Relaxed structures from a DFT study of Sb on Ga's site in Ga2O3 (C2/m); octahedral Ga site, neutral

They can include metastable forms, forms that only their symmetry keeps from distorting, and reference structures, such as a clean host or a free molecule. Many lattices were held, and may come from another functional.

A supercell with the defect (35 Ga, 54 O and 1 Sb atoms), relaxed in r2SCAN:
90
Lattice="0 9.1397 0 7.5287 4.5699 -5.651 -10.8849 0 -5.6579" pbc="T T T"
O -3.676 6.107 -9.917
O -3.664 9.138 -9.9
O -3.676 12.168 -9.917
Ga -2.718 4.568 -9.646
Ga -2.657 7.618 -9.639
Ga -2.656 10.657 -9.639
O -5.927 4.569 -9.089
O -5.939 7.615 -9.1
O 0.248 9.139 -9.103
O -5.937 10.663 -9.101
O 0.13 6.274 -9.002
O 0.128 12.004 -9.002
O -2.153 4.568 -7.889
O -2.218 7.63 -7.858
O -2.215 10.646 -7.858
Ga -5.445 4.569 -7.317
Ga 0.716 6.128 -7.264
Ga -5.433 7.587 -7.341
Ga 0.706 9.139 -7.328
Ga -5.434 10.691 -7.341
Ga 0.715 12.15 -7.264
O 1.7 4.569 -7.108
O -4.426 3.061 -7.037
O -4.426 6.077 -7.037
O 1.723 7.635 -6.999
O -4.503 9.14 -6.966
O 1.723 10.643 -6.999
Ga -8.719 1.549 -6.735
Ga -2.518 3.049 -6.72
Ga -8.725 4.568 -6.703
Ga 3.615 4.568 -6.697
Ga -2.519 6.087 -6.719
Ga -8.718 7.587 -6.736
Ga 3.62 7.632 -6.669
Ga -2.556 9.138 -6.693
Ga 3.62 10.644 -6.669
O -6.822 1.721 -6.111
O -6.822 7.414 -6.112
O -0.635 3.052 -5.999
O -6.787 4.568 -6.015
O 5.495 4.568 -5.985
O -0.634 6.084 -5.998
O 5.492 7.624 -5.979
O -0.633 9.138 -6.024
O 5.492 10.652 -5.98
O -8.968 9.139 -5.361
O -8.876 3.066 -5.31
O -2.704 4.569 -5.309
O -8.877 6.071 -5.311
O 3.42 6.08 -5.288
O -2.659 7.591 -5.324
O 3.439 9.139 -5.28
O -2.659 10.685 -5.323
O 3.42 12.197 -5.288
Ga -6.941 3.096 -4.638
Ga -0.836 4.569 -4.601
Ga -6.941 6.043 -4.638
Ga 5.307 6.092 -4.595
Ga -0.794 7.619 -4.62
Ga 5.33 9.139 -4.589
Ga -0.795 10.658 -4.62
Ga 5.307 12.185 -4.596
Sb -6.884 9.139 -4.541
O -5.008 3.021 -4.256
O 1.076 4.568 -4.328
O -5.008 6.113 -4.255
O 1.1 7.621 -4.273
O 1.1 10.655 -4.274
O -4.752 9.137 -4.138
Ga 2.074 3.056 -3.997
Ga -4.037 4.567 -3.983
Ga 2.074 6.081 -3.998
Ga 2.104 9.138 -3.975
Ga -3.886 1.577 -3.932
Ga -3.886 7.557 -3.932
O -1.198 3.039 -3.454
O -1.197 6.1 -3.454
O -1.19 9.139 -3.458
O 2.499 3.072 -2.225
O -3.543 4.567 -2.205
O 2.498 6.063 -2.226
O 2.565 9.138 -2.198
O -3.493 1.552 -2.145
O -3.493 7.583 -2.146
Ga -0.739 3.046 -1.673
Ga -0.739 6.091 -1.673
Ga -0.725 9.139 -1.673
O 0.262 1.528 -1.401
O 0.25 4.569 -1.385
O 0.262 7.61 -1.401

A supercell with the defect (63 Ga, 96 O and 1 Sb atoms), relaxed in r2SCAN:
160
Lattice="0 -12.1863 0 10.8849 0 5.6579 -2.7817 -6.0931 11.3065" pbc="T T T"
O -0.313 -10.642 1.388
O -0.295 -7.611 1.392
O -0.295 -4.575 1.392
O -0.313 -1.544 1.388
Ga 0.636 -12.186 1.664
Ga 0.708 -9.133 1.67
Ga 0.708 -6.093 1.668
Ga 0.708 -3.054 1.669
O 3.59 -7.585 2.206
O 3.59 -4.601 2.207
O 3.498 -10.471 2.309
O 3.499 -1.716 2.309
O 1.188 -12.186 3.427
O 1.183 -6.093 3.445
O 1.156 -9.135 3.451
O 1.155 -3.051 3.451
Ga 4.055 -7.61 3.982
Ga 4.055 -4.577 3.982
Ga 4.061 -10.621 4.056
Ga 4.061 -1.565 4.057
O 5.039 -12.186 4.217
O 5.071 -9.114 4.315
O 5.055 -6.094 4.285
O 5.071 -3.073 4.315
Ga 0.822 -13.708 4.598
Ga 6.966 -12.186 4.617
Ga 0.822 -10.664 4.598
Ga 6.973 -9.117 4.643
Ga 0.821 -7.614 4.602
Ga 6.963 -6.093 4.616
Ga 0.821 -4.571 4.602
Ga 6.972 -3.07 4.643
O 2.704 -13.708 5.324
O 8.852 -12.186 5.318
O 2.704 -10.665 5.324
O 8.853 -9.124 5.324
O 2.715 -7.62 5.288
O 8.843 -6.093 5.313
O 2.715 -4.566 5.288
O 8.853 -3.062 5.324
O 0.649 -12.186 6.006
O 6.78 -10.67 6.025
O 0.651 -9.142 6.007
O 6.791 -7.61 6.024
O 0.659 -6.093 6.004
O 6.791 -4.576 6.024
O 0.651 -3.045 6.007
O 6.78 -1.516 6.026
Ga 2.527 -12.187 6.724
Ga 8.668 -10.658 6.713
Ga 2.534 -9.142 6.706
Ga 8.686 -7.612 6.717
Ga 2.55 -6.093 6.682
Ga 8.686 -4.574 6.717
Ga 2.534 -3.045 6.705
Ga 8.668 -1.529 6.713
O -1.695 -13.702 7.011
O 4.449 -12.186 7.018
O -1.695 -10.671 7.011
O 4.449 -9.144 7.04
O -1.672 -7.61 7.027
O 4.451 -6.093 7.036
O -1.672 -4.577 7.028
O 4.449 -3.042 7.041
Ga -0.699 -15.222 7.297
Ga 5.447 -13.706 7.335
Ga -0.695 -12.187 7.314
Ga 5.446 -10.666 7.334
Ga -0.699 -9.151 7.298
Ga 5.447 -7.618 7.32
Ga -0.665 -6.093 7.323
Ga 5.447 -4.568 7.321
O 2.191 -7.613 7.846
O 2.191 -4.574 7.846
O 2.176 -13.712 7.875
O 8.327 -12.187 7.871
O 2.176 -10.661 7.875
O 8.308 -9.135 7.873
O 8.319 -6.093 7.873
O 8.308 -3.052 7.873
O -0.266 -15.203 9.074
O 5.936 -13.703 9.102
O -0.234 -12.186 9.091
O 5.936 -10.67 9.102
O -0.266 -9.169 9.074
O 5.907 -7.608 9.097
O -0.204 -6.093 9.103
O 5.906 -4.579 9.097
Ga 2.664 -13.708 9.646
Ga 8.789 -12.186 9.648
Ga 2.664 -10.664 9.646
Ga 8.811 -9.143 9.638
Ga 2.67 -7.643 9.616
Ga 8.801 -6.093 9.642
Ga 2.67 -4.543 9.616
Ga 8.811 -3.043 9.638
O 3.678 -15.219 9.924
O 9.799 -13.702 9.928
O 3.663 -12.186 9.921
O 9.799 -10.67 9.928
O 3.678 -9.153 9.925
O 9.795 -7.615 9.938
O 9.795 -4.571 9.938
O 3.612 -6.093 9.982
Ga -0.606 -16.726 10.224
Ga -0.607 -7.647 10.224
Ga 5.586 -15.229 10.253
Ga -0.6 -13.7 10.253
Ga 5.569 -12.186 10.267
Ga -0.6 -10.672 10.253
Ga 5.587 -9.144 10.253
Ga 5.556 -6.093 10.265
O 1.288 -16.556 10.855
O 7.477 -15.224 10.946
O 1.32 -13.678 10.946
O 1.32 -10.695 10.947
O 7.477 -9.149 10.946
O 1.29 -7.816 10.856
O 7.464 -6.093 10.946
O 7.455 -12.186 10.952
O 5.443 -7.643 11.639
O -0.865 -6.093 11.601
O 5.443 -4.543 11.639
O -0.761 -15.204 11.653
O 5.401 -13.708 11.662
O -0.751 -12.186 11.653
O 5.402 -10.665 11.662
O -0.76 -9.168 11.653
Ga 1.163 -15.16 12.329
Ga 1.16 -12.186 12.337
Ga 1.165 -9.212 12.33
Ga 7.316 -7.616 12.338
Ga 7.316 -4.572 12.338
Ga 7.283 -13.708 12.351
Ga 7.284 -10.666 12.352
Sb 1.213 -6.094 12.431
O 3.093 -15.246 12.707
O 3.078 -12.186 12.683
O 3.094 -9.126 12.708
O 3.343 -6.093 12.817
Ga 4.209 -16.696 13.029
Ga 4.073 -13.704 12.984
Ga 4.074 -10.668 12.984
Ga 4.21 -7.675 13.029
O 6.917 -15.238 13.505
O 6.918 -12.187 13.511
O 6.917 -9.136 13.505
O 6.92 -6.094 13.504
O 4.593 -16.723 14.818
O 4.551 -13.703 14.761
O 4.551 -10.67 14.761
O 4.594 -7.649 14.819
Ga 7.377 -15.226 15.288
Ga 7.377 -12.186 15.291
Ga 7.377 -9.147 15.288
Ga 7.384 -6.093 15.289
O 8.373 -16.748 15.561
O 8.373 -13.705 15.579
O 8.373 -10.668 15.579
O 8.373 -7.624 15.561

A supercell with the defect (35 Ga, 54 O and 1 Sb atoms), relaxed in HSE06:
90
Lattice="0 9.1259 0 7.529 4.563 -5.6313 -10.8985 0 -5.6559" pbc="T T T"
O -3.683 6.098 -9.903
O -3.673 9.126 -9.884
O -3.682 12.153 -9.903
Ga -2.731 4.563 -9.633
Ga -2.676 7.608 -9.626
Ga -2.676 10.643 -9.626
O -5.918 4.563 -9.069
O -5.925 7.606 -9.085
O 0.27 9.126 -9.082
O -5.923 10.647 -9.085
O 0.176 6.225 -8.994
O 0.173 12.028 -8.994
O -2.175 4.563 -7.879
O -2.232 10.632 -7.85
O -2.235 7.619 -7.85
Ga -5.443 4.564 -7.301
Ga -5.433 7.574 -7.329
Ga 0.713 9.127 -7.308
Ga -5.433 10.679 -7.329
Ga 0.724 6.114 -7.245
Ga 0.723 12.139 -7.245
O 1.7 4.563 -7.068
O -4.428 3.059 -7.026
O -4.428 6.069 -7.026
O 1.719 7.622 -6.984
O 1.719 10.631 -6.985
O -4.515 9.128 -6.945
Ga -8.727 1.55 -6.735
Ga -2.522 3.046 -6.712
Ga -8.737 4.563 -6.698
Ga 3.618 4.563 -6.682
Ga -2.522 6.079 -6.712
Ga -8.727 7.575 -6.736
Ga 3.62 7.622 -6.655
Ga -2.557 9.126 -6.686
Ga 3.62 10.629 -6.655
O -6.835 1.757 -6.135
O -6.835 7.366 -6.136
O -0.639 3.046 -6
O -6.794 4.563 -6.017
O 5.496 4.563 -5.975
O -0.638 6.079 -5.999
O 5.492 7.615 -5.972
O -0.635 9.126 -6.022
O 5.492 10.637 -5.972
O -8.883 3.063 -5.293
O -2.701 4.563 -5.291
O -8.884 6.062 -5.294
O 3.424 6.073 -5.263
O -2.66 7.584 -5.304
O -8.972 9.126 -5.348
O 3.44 9.126 -5.259
O -2.66 10.667 -5.304
O 3.424 12.179 -5.263
Ga -6.943 3.091 -4.641
Ga -0.836 4.563 -4.589
Ga -6.943 6.036 -4.641
Ga 5.311 6.084 -4.577
Ga -0.795 7.609 -4.608
Sb -6.877 9.126 -4.57
Ga 5.335 9.126 -4.575
Ga -0.795 10.643 -4.608
Ga 5.311 12.168 -4.577
O -5.004 3.02 -4.259
O 1.075 4.562 -4.324
O -5.005 6.105 -4.259
O 1.102 7.61 -4.272
O 1.102 10.64 -4.272
O -4.766 9.125 -4.101
Ga 2.065 3.053 -3.995
Ga -4.044 4.562 -3.983
Ga 2.065 6.072 -3.995
Ga 2.097 9.125 -3.972
Ga -3.899 1.574 -3.929
Ga -3.898 7.55 -3.929
O -1.175 3.035 -3.444
O -1.176 6.091 -3.444
O -1.168 9.126 -3.447
O 2.47 3.073 -2.225
O -3.564 4.562 -2.209
O 2.47 6.052 -2.226
O 2.549 9.125 -2.197
O -3.509 1.554 -2.148
O -3.508 7.571 -2.148
Ga -0.728 3.043 -1.666
Ga -0.728 6.084 -1.666
Ga -0.713 9.126 -1.665
O 0.263 1.527 -1.392
O 0.247 4.563 -1.371
O 0.263 7.6 -1.392

A supercell with the defect (35 Ga, 54 O and 1 Sb atoms), relaxed in PBEsol:
90
Lattice="0 9.148 0 7.5225 4.574 -5.6366 -10.8866 0 -5.6577" pbc="T T T"
O -3.677 6.116 -9.906
O -3.661 9.148 -9.895
O -3.676 12.179 -9.907
Ga -2.728 4.574 -9.634
Ga -2.657 7.627 -9.629
Ga -2.657 10.668 -9.629
O -5.931 4.575 -9.081
O -5.946 7.624 -9.092
O 0.239 9.149 -9.089
O -5.945 10.674 -9.092
O 0.101 6.304 -8.979
O 0.1 11.995 -8.978
O -2.149 4.573 -7.882
O -2.216 7.638 -7.85
O -2.212 10.657 -7.85
Ga -5.438 4.575 -7.313
Ga 0.717 6.138 -7.255
Ga -5.429 7.599 -7.336
Ga 0.71 9.149 -7.318
Ga -5.429 10.7 -7.337
Ga 0.717 12.16 -7.254
O 1.697 4.575 -7.113
O -4.429 3.064 -7.029
O -4.429 6.086 -7.028
O 1.725 7.644 -6.987
O -4.499 9.151 -6.97
O 1.725 10.654 -6.987
Ga -8.717 1.549 -6.738
Ga -2.516 3.052 -6.717
Ga -8.718 4.573 -6.705
Ga 3.612 4.573 -6.688
Ga -2.517 6.094 -6.716
Ga -8.716 7.597 -6.739
Ga 3.621 7.639 -6.664
Ga -2.554 9.148 -6.691
Ga 3.622 10.655 -6.665
O -6.813 1.691 -6.091
O -6.814 7.453 -6.092
O -0.633 3.057 -5.988
O -6.782 4.574 -6.011
O 5.495 4.574 -5.974
O -0.631 6.089 -5.988
O 5.493 7.632 -5.969
O -0.63 9.147 -6.016
O 5.493 10.664 -5.969
O -8.971 9.149 -5.366
O -8.87 3.068 -5.316
O -2.703 4.575 -5.307
O -8.871 6.081 -5.316
O 3.42 6.086 -5.281
O -2.657 7.599 -5.32
O 3.441 9.148 -5.272
O -2.658 10.696 -5.32
O 3.42 12.211 -5.281
Ga -6.936 3.1 -4.629
Ga -0.834 4.574 -4.592
Ga -6.937 6.05 -4.63
Ga 5.307 6.1 -4.583
Ga -0.793 7.627 -4.611
Ga 5.332 9.149 -4.576
Ga -0.793 10.669 -4.611
Ga 5.307 12.198 -4.583
Sb -6.902 9.149 -4.524
O -5.004 3.026 -4.252
O 1.081 4.573 -4.322
O -5.005 6.119 -4.252
O 1.103 7.628 -4.264
O 1.103 10.666 -4.264
O -4.761 9.146 -4.173
Ga 2.075 3.059 -3.99
Ga -4.035 4.573 -3.981
Ga 2.074 6.087 -3.99
Ga 2.104 9.147 -3.972
Ga -3.892 1.575 -3.935
Ga -3.892 7.569 -3.936
O -1.194 9.149 -3.455
O -1.203 3.044 -3.449
O -1.203 6.106 -3.45
O -3.487 1.55 -2.152
O 2.522 3.073 -2.221
O -3.529 4.572 -2.208
O 2.52 6.072 -2.222
O -3.486 7.595 -2.153
O 2.576 9.147 -2.196
Ga -0.73 3.051 -1.674
Ga -0.73 6.097 -1.674
Ga -0.717 9.148 -1.674
O 0.266 1.531 -1.403
O 0.259 4.574 -1.391
O 0.266 7.618 -1.403
